Relaxed structures: MgCdZn4S6

In MgCdZn4S6, one Cd atom in 4 was replaced by Al, Ga or Hg. All runs used one cell of 48 atoms, in which the atoms and the lattice relaxed.

MgCdZn4S6 (R3), relaxed in r2SCAN:
{"group": "R3", "cell": {"a": 6.747, "c": 19.162}, "sites": [["Cd", "3a", 0, 0, 0.3306], ["Mg", "3a", 0, 0, 0.0037], ["S", "3a", 0, 0, 0.1315], ["S", "3a", 0, 0, 0.4625], ["S", "3a", 0, 0, 0.7899], ["S", "9b", 0.0065, 0.355, 0.2885], ["Zn", "3a", 0, 0, 0.6663], ["Zn", "9b", 0.0053, 0.3347, 0.5]]}

MgCdZn4S6 (R3), relaxed in PBEsol:
{"group": "R3", "cell": {"a": 6.702, "c": 19.064}, "sites": [["Cd", "3a", 0, 0, 0.6692], ["Mg", "3a", 0, 0, 0.9961], ["S", "3a", 0, 0, 0.21], ["S", "3a", 0, 0, 0.5377], ["S", "3a", 0, 0, 0.8679], ["S", "9b", 0.0211, 0.3411, 0.045], ["Zn", "3a", 0, 0, 0.3335], ["Zn", "9b", 0.0013, 0.3386, 0.8335]]}

MgCdZn4S6 (R3), relaxed in r2SCAN+D4:
{"group": "R3", "cell": {"a": 6.721, "c": 19.096}, "sites": [["Cd", "3a", 0, 0, 0.3305], ["Mg", "3a", 0, 0, 0.0039], ["S", "3a", 0, 0, 0.1317], ["S", "3a", 0, 0, 0.4624], ["S", "3a", 0, 0, 0.7899], ["S", "9b", 0.0063, 0.3552, 0.2885], ["Zn", "3a", 0, 0, 0.6663], ["Zn", "9b", 0.0055, 0.3349, 0.4999]]}

MgCdZn4S6 (R3), relaxed in HISS:
{"group": "R3", "cell": {"a": 6.743, "c": 19.128}, "sites": [["Cd", "3a", 0, 0, 0.3309], ["Mg", "3a", 0, 0, 0.0032], ["S", "3a", 0, 0, 0.1311], ["S", "3a", 0, 0, 0.4624], ["S", "3a", 0, 0, 0.7901], ["S", "9b", 0.0064, 0.3534, 0.2888], ["Zn", "3a", 0, 0, 0.6662], ["Zn", "9b", 0.0049, 0.3346, 0.5]]}

MgCdZn4S6 (R3), relaxed in HSE06:
{"group": "R3", "cell": {"a": 6.783, "c": 19.226}, "sites": [["Cd", "3a", 0, 0, 0.6691], ["Mg", "3a", 0, 0, 0.9969], ["S", "3a", 0, 0, 0.2098], ["S", "3a", 0, 0, 0.5375], ["S", "3a", 0, 0, 0.8692], ["S", "9b", 0.0199, 0.3391, 0.0444], ["Zn", "3a", 0, 0, 0.3339], ["Zn", "9b", 0.0014, 0.3381, 0.8334]]}

Al substituting for Cd in MgCdZn4S6 (R3), 1 in 4, relaxed in r2SCAN:
{"group": "R3", "cell": {"a": 13.513, "c": 19.091}, "sites": [["Al", "3a", 0, 0, 0.3328], ["Cd", "9b", 0.0005, 0.5012, 0.3315], ["Mg", "3a", 0, 0, 0.0009], ["Mg", "9b", 0.0015, 0.501, 0.0027], ["S", "3a", 0, 0, 0.1294], ["S", "3a", 0, 0, 0.4531], ["S", "3a", 0, 0, 0.79], ["S", "9b", 0.001, 0.5005, 0.7917], ["S", "9b", 0.0096, 0.3404, 0.9556], ["S", "9b", 0.0133, 0.8393, 0.9556], ["S", "9b", 0.1614, 0.157, 0.2931], ["S", "9b", 0.1643, 0.1556, 0.6199], ["S", "9b", 0.1666, 0.8322, 0.7975], ["S", "9b", 0.1673, 0.3346, 0.4639], ["Zn", "3a", 0, 0, 0.6658], ["Zn", "9b", 0.0004, 0.8343, 0.1661], ["Zn", "9b", 0.0018, 0.335, 0.8332], ["Zn", "9b", 0.0024, 0.8363, 0.8331], ["Zn", "9b", 0.1648, 0.3348, 0.0014], ["Zn", "9b", 0.166, 0.6682, 0.1643]]}

Al substituting for Cd in MgCdZn4S6 (R3), 1 in 4, relaxed in PBEsol:
{"group": "R3", "cell": {"a": 13.435, "c": 18.967}, "sites": [["Al", "3a", 0, 0, 0.3324], ["Cd", "9b", 0.0005, 0.5011, 0.3314], ["Mg", "3a", 0, 0, 0.0011], ["Mg", "9b", 0.001, 0.501, 0.0028], ["S", "3a", 0, 0, 0.1302], ["S", "3a", 0, 0, 0.4538], ["S", "3a", 0, 0, 0.7904], ["S", "9b", 0.0009, 0.5003, 0.7919], ["S", "9b", 0.0094, 0.3396, 0.9554], ["S", "9b", 0.013, 0.8384, 0.9555], ["S", "9b", 0.1628, 0.1575, 0.2924], ["S", "9b", 0.1631, 0.1558, 0.6199], ["S", "9b", 0.1667, 0.8323, 0.7971], ["S", "9b", 0.1673, 0.3347, 0.4645], ["Zn", "3a", 0, 0, 0.6663], ["Zn", "9b", 0.0003, 0.8339, 0.166], ["Zn", "9b", 0.0018, 0.3349, 0.8329], ["Zn", "9b", 0.0025, 0.8362, 0.8329], ["Zn", "9b", 0.165, 0.3349, 0.0017], ["Zn", "9b", 0.1662, 0.668, 0.1641]]}

Al substituting for Cd in MgCdZn4S6 (R3), 1 in 4, relaxed in r2SCAN+D4:
{"group": "R3", "cell": {"a": 13.461, "c": 19.019}, "sites": [["Al", "3a", 0, 0, 0.3328], ["Cd", "9b", 0.0004, 0.5011, 0.3314], ["Mg", "3a", 0, 0, 0.0011], ["Mg", "9b", 0.0015, 0.5012, 0.0028], ["S", "3a", 0, 0, 0.1295], ["S", "3a", 0, 0, 0.4533], ["S", "3a", 0, 0, 0.7899], ["S", "9b", 0.0009, 0.5004, 0.7916], ["S", "9b", 0.0097, 0.3407, 0.9555], ["S", "9b", 0.0134, 0.8396, 0.9555], ["S", "9b", 0.1616, 0.1572, 0.293], ["S", "9b", 0.1643, 0.1556, 0.6199], ["S", "9b", 0.1666, 0.8323, 0.7974], ["S", "9b", 0.1673, 0.8327, 0.464], ["Zn", "3a", 0, 0, 0.6658], ["Zn", "9b", 0, 0.3316, 0.1664], ["Zn", "9b", 0.0004, 0.8341, 0.1662], ["Zn", "9b", 0.0025, 0.8364, 0.833], ["Zn", "9b", 0.165, 0.335, 0.0015], ["Zn", "9b", 0.1661, 0.6682, 0.1642]]}

Al substituting for Cd in MgCdZn4S6 (R3), 1 in 4, relaxed in HSE06:
{"group": "R3", "cell": {"a": 13.555, "c": 19.276}, "sites": [["Al", "3a", 0, 0, 0.3335], ["Cd", "9b", 0.0011, 0.5017, 0.3324], ["Mg", "3a", 0, 0, 0], ["Mg", "9b", 0.0018, 0.5003, 0.0027], ["S", "3a", 0, 0, 0.1277], ["S", "3a", 0, 0, 0.4527], ["S", "3a", 0, 0, 0.7902], ["S", "9b", 0.0013, 0.5004, 0.7914], ["S", "9b", 0.0085, 0.3393, 0.9555], ["S", "9b", 0.0122, 0.8382, 0.9556], ["S", "9b", 0.1603, 0.1564, 0.2928], ["S", "9b", 0.165, 0.1562, 0.6203], ["S", "9b", 0.1667, 0.8319, 0.7971], ["S", "9b", 0.1671, 0.3343, 0.463], ["Zn", "3a", 0, 0, 0.6663], ["Zn", "9b", 0.0007, 0.8349, 0.1661], ["Zn", "9b", 0.0015, 0.3348, 0.8333], ["Zn", "9b", 0.002, 0.8356, 0.8332], ["Zn", "9b", 0.1646, 0.3349, 0.0016], ["Zn", "9b", 0.1658, 0.6682, 0.1647]]}

Ga substituting for Cd in MgCdZn4S6 (R3), 1 in 4, spin-polarized, relaxed in r2SCAN (doubtful: the k-mesh, or the interpolation on it, may be too coarse):
{"group": "R3", "cell": {"a": 13.481, "c": 19.178}, "sites": [["Cd", "9b", 0.1666, 0.8332, 0.6644], ["Ga", "3a", 0, 0, 0.332], ["Mg", "3a", 0, 0, 0.0027], ["Mg", "9b", 0.0012, 0.5008, 0.0036], ["S", "3a", 0, 0, 0.1304], ["S", "3a", 0, 0, 0.4612], ["S", "3a", 0, 0, 0.7901], ["S", "9b", 0.0001, 0.5002, 0.1313], ["S", "9b", 0.0105, 0.3409, 0.9551], ["S", "9b", 0.0116, 0.8403, 0.9551], ["S", "9b", 0.164, 0.156, 0.6218], ["S", "9b", 0.1651, 0.6702, 0.9557], ["S", "9b", "1/6", 0.8332, 0.1233], ["S", "9b", 0.1669, 0.3338, 0.7962], ["Zn", "3a", 0, 0, 0.6664], ["Zn", "9b", 0.0008, 0.3317, 0.1666], ["Zn", "9b", 0.0009, 0.8321, 0.1663], ["Zn", "9b", 0.002, 0.8358, 0.8333], ["Zn", "9b", 0.1669, 0.3346, 0.9997], ["Zn", "9b", 0.1676, 0.165, 0.5002]]}

Ga substituting for Cd in MgCdZn4S6 (R3), 1 in 4, spin-polarized, relaxed in PBEsol (doubtful: the k-mesh, or the interpolation on it, may be too coarse):
{"group": "R3", "cell": {"a": 13.396, "c": 19.079}, "sites": [["Cd", "9b", 0, 0.5001, 0.3312], ["Ga", "3a", 0, 0, 0.3313], ["Mg", "3a", 0, 0, 0.0032], ["Mg", "9b", 0.0005, 0.5005, 0.0037], ["S", "3a", 0, 0, 0.1313], ["S", "3a", 0, 0, 0.4599], ["S", "3a", 0, 0, 0.7902], ["S", "9b", 0, 0.5002, 0.1317], ["S", "9b", 0.0103, 0.34, 0.9549], ["S", "9b", 0.0113, 0.8395, 0.955], ["S", "9b", 0.1629, 0.1561, 0.6214], ["S", "9b", 0.1653, 0.6709, 0.9556], ["S", "9b", 0.1667, 0.8333, 0.1235], ["S", "9b", 0.1669, 0.3338, 0.7959], ["Zn", "3a", 0, 0, 0.6669], ["Zn", "9b", 0.0007, 0.3317, 0.1665], ["Zn", "9b", 0.0008, 0.8319, 0.1664], ["Zn", "9b", 0.0021, 0.8358, 0.8333], ["Zn", "9b", 0.1667, 0.3343, 0.0002], ["Zn", "9b", 0.1674, 0.165, 0.4998]]}

Ga substituting for Cd in MgCdZn4S6 (R3), 1 in 4, spin-polarized, relaxed in r2SCAN+D4 (doubtful: the k-mesh, or the interpolation on it, may be too coarse):
{"group": "R3", "cell": {"a": 13.428, "c": 19.108}, "sites": [["Cd", "9b", 0, 0.5001, 0.3309], ["Ga", "3a", 0, 0, 0.3317], ["Mg", "3a", 0, 0, 0.003], ["Mg", "9b", 0.0011, 0.5008, 0.0038], ["S", "3a", 0, 0, 0.1306], ["S", "3a", 0, 0, 0.4609], ["S", "3a", 0, 0, 0.79], ["S", "9b", 0.0001, 0.5002, 0.1314], ["S", "9b", 0.0106, 0.3411, 0.955], ["S", "9b", 0.0117, 0.8406, 0.9551], ["S", "9b", 0.164, 0.1558, 0.6218], ["S", "9b", 0.1648, 0.6701, 0.9557], ["S", "9b", 0.1666, 0.8332, 0.1233], ["S", "9b", 0.1669, 0.3338, 0.7961], ["Zn", "3a", 0, 0, 0.6665], ["Zn", "9b", 0.0008, 0.3317, 0.1665], ["Zn", "9b", 0.001, 0.8321, 0.1664], ["Zn", "9b", 0.0021, 0.8359, 0.8333], ["Zn", "9b", 0.167, 0.3346, 0.9998], ["Zn", "9b", 0.1676, 0.165, 0.5001]]}

Hg substituting for Cd in MgCdZn4S6 (R3), 1 in 4, relaxed in r2SCAN:
{"group": "R3", "cell": {"a": 13.493, "c": 19.181}, "sites": [["Cd", "9b", 0.0001, 0.5001, 0.3306], ["Hg", "3a", 0, 0, 0.3321], ["Mg", "3a", 0, 0, 0.0034], ["Mg", "9b", 0.0007, 0.5001, 0.004], ["S", "3a", 0, 0, 0.131], ["S", "3a", 0, 0, 0.4644], ["S", "3a", 0, 0, 0.7899], ["S", "9b", 0, 0.5, 0.7897], ["S", "9b", 0.0001, 0.4999, 0.4624], ["S", "9b", 0.0002, 0.5002, 0.1316], ["S", "9b", 0.0107, 0.8408, 0.955], ["S", "9b", 0.0108, 0.3409, 0.955], ["S", "9b", 0.1584, 0.6702, 0.9546], ["S", "9b", 0.1639, 0.1558, 0.6222], ["Zn", "3a", 0, 0, 0.6663], ["Zn", "9b", 0.0001, 0.4999, 0.6661], ["Zn", "9b", 0.0006, 0.8316, 0.1662], ["Zn", "9b", 0.0008, 0.3314, 0.1666], ["Zn", "9b", 0.002, 0.836, 0.8332], ["Zn", "9b", 0.1681, 0.1652, 0.5004]]}

Hg substituting for Cd in MgCdZn4S6 (R3), 1 in 4, relaxed in PBEsol:
{"group": "R3", "cell": {"a": 13.404, "c": 19.083}, "sites": [["Cd", "9b", 0.0002, 0.5001, 0.3307], ["Hg", "3a", 0, 0, 0.3321], ["Mg", "3a", 0, 0, 0.0037], ["Mg", "9b", 0.0008, 0.5001, 0.0042], ["S", "3a", 0, 0, 0.1316], ["S", "3a", 0, 0, 0.464], ["S", "3a", 0, 0, 0.7899], ["S", "9b", 0, 0.5, 0.7898], ["S", "9b", 0.0001, 0.4999, 0.4621], ["S", "9b", 0.0002, 0.5002, 0.1322], ["S", "9b", 0.0103, 0.8399, 0.9548], ["S", "9b", 0.0105, 0.34, 0.9548], ["S", "9b", 0.1593, 0.6708, 0.9543], ["S", "9b", 0.1633, 0.156, 0.622], ["Zn", "3a", 0, 0, 0.6665], ["Zn", "9b", 0.0002, 0.5, 0.6664], ["Zn", "9b", 0.0005, 0.8315, 0.1661], ["Zn", "9b", 0.0008, 0.3314, 0.1665], ["Zn", "9b", 0.002, 0.8359, 0.8331], ["Zn", "9b", 0.168, 0.1651, 0.5004]]}

Hg substituting for Cd in MgCdZn4S6 (R3), 1 in 4, relaxed in r2SCAN+D4:
{"group": "R3", "cell": {"a": 13.44, "c": 19.115}, "sites": [["Cd", "9b", 0.0001, 0.5001, 0.3305], ["Hg", "3a", 0, 0, 0.3321], ["Mg", "3a", 0, 0, 0.0036], ["Mg", "9b", 0.0007, 0.5001, 0.0042], ["S", "3a", 0, 0, 0.1311], ["S", "3a", 0, 0, 0.4644], ["S", "3a", 0, 0, 0.7898], ["S", "9b", 0, 0.5, 0.7896], ["S", "9b", 0.0001, 0.4999, 0.4623], ["S", "9b", 0.0002, 0.5002, 0.1318], ["S", "9b", 0.0107, 0.841, 0.9549], ["S", "9b", 0.0109, 0.3411, 0.955], ["S", "9b", 0.1582, 0.67, 0.9545], ["S", "9b", 0.164, 0.1557, 0.6222], ["Zn", "3a", 0, 0, 0.6663], ["Zn", "9b", 0.0001, 0.4999, 0.6662], ["Zn", "9b", 0.0006, 0.8316, 0.1662], ["Zn", "9b", 0.0009, 0.3314, 0.1666], ["Zn", "9b", 0.002, 0.8361, 0.8332], ["Zn", "9b", 0.1682, 0.6697, 0.1671]]}

Hg substituting for Cd in MgCdZn4S6 (R3), 1 in 4, relaxed in HISS:
{"group": "R3", "cell": {"a": 13.483, "c": 19.144}, "sites": [["Cd", "9b", 0.0001, 0.5001, 0.3309], ["Hg", "3a", 0, 0, 0.3322], ["Mg", "3a", 0, 0, 0.0028], ["Mg", "9b", 0.0007, 0.5001, 0.0034], ["S", "3a", 0, 0, 0.1306], ["S", "3a", 0, 0, 0.4638], ["S", "3a", 0, 0, 0.7901], ["S", "9b", 0, 0.4999, 0.4623], ["S", "9b", 0, 0.5, 0.79], ["S", "9b", 0.0002, 0.5001, 0.1311], ["S", "9b", 0.01, 0.84, 0.9553], ["S", "9b", 0.01, 0.3401, 0.9553], ["S", "9b", 0.1596, 0.6701, 0.955], ["S", "9b", 0.1639, 0.1566, 0.6223], ["Zn", "3a", 0, 0, 0.6662], ["Zn", "9b", 0.0001, 0.4999, 0.6661], ["Zn", "9b", 0.0006, 0.8318, 0.1663], ["Zn", "9b", 0.0007, 0.3316, 0.1666], ["Zn", "9b", 0.0018, 0.8357, 0.8332], ["Zn", "9b", 0.1679, 0.1653, 0.5003]]}

Hg substituting for Cd in MgCdZn4S6 (R3), 1 in 4, relaxed in HSE06:
{"group": "R3", "cell": {"a": 13.565, "c": 19.243}, "sites": [["Cd", "9b", 0.0001, 0.5001, 0.331], ["Hg", "3a", 0, 0, 0.3321], ["Mg", "3a", 0, 0, 0.0027], ["Mg", "9b", 0.0006, 0.5001, 0.0033], ["S", "3a", 0, 0, 0.1303], ["S", "3a", 0, 0, 0.4639], ["S", "3a", 0, 0, 0.7901], ["S", "9b", 0, 0.5, 0.79], ["S", "9b", 0, 0.4999, 0.4624], ["S", "9b", 0.0001, 0.5001, 0.1308], ["S", "9b", 0.0098, 0.8402, 0.9554], ["S", "9b", 0.0098, 0.3403, 0.9555], ["S", "9b", 0.1592, 0.6698, 0.9551], ["S", "9b", 0.1642, 0.1567, 0.6225], ["Zn", "3a", 0, 0, 0.6661], ["Zn", "9b", 0.0001, 0.4999, 0.666], ["Zn", "9b", 0.0006, 0.8319, 0.1662], ["Zn", "9b", 0.0008, 0.3317, 0.1666], ["Zn", "9b", 0.0017, 0.8357, 0.8332], ["Zn", "9b", 0.1679, 0.6692, 0.167]]}
